Crystal record: PbGeBi2 (R3m)

PbGeBi2 was derived from PbGeAs2 (R3m; itself made from InAs by substitution) by replacing As by Bi.

Method
We optimised the atoms and lattice with plane-wave rev-vdW-DF2 in VASP, keeping the symmetry.

Computing times, on virtual CPUs of a shared server
Method | k-points | One run
rev-vdW-DF2 (VASP) | 9×9×9 | 2.5 min on 2 CPUs
r2SCAN+rVV10 (VASP) | 9×9×9 | 5.7 min on 4 CPUs
HSE06 (VASP) | 5×5×5 | 4.8 min on 4 CPUs
One run is the wall time to compute the 4-atom cell from scratch, at fixed geometry with those k-points, plus any analysis of its bands, orbitals and charges, which differs between methods.

A machine-learned potential finds that this structure, once disturbed, distorts and gains at least 111 meV per atom. The density of states is a broadened average over interpolated bands, and can be 20% or more from the value at the Fermi level itself. The Fermi velocity is from interpolated bands, which at times puts it 10 to 20% too low.

Structure
The crystal is trigonal (R3m). Its primitive cell in extended XYZ format, in Å:
4
Lattice="-3.9383 0 0 1.9691 -3.4106 0 1.9691 1.1369 10.2381" pbc="T T T"
Ge 1.969 -1.137 8.683
Bi 0 0 0.002
Bi 1.969 -1.137 5.772
Pb 0 0 3.46

Properties
Method | Formation energy (eV/atom) | Volume per atom (Å³) | Density of states at E_F (states/eV per atom) | Mean Fermi velocity (10⁵ m/s)
rev-vdW-DF2 | 0.254 | 34.38 | 0.51 | 7.2

It has no band gap in rev-vdW-DF2, and the states at the Fermi level are mainly Bi p and Pb p.

Stability
In rev-vdW-DF2 it is unstable against its elements.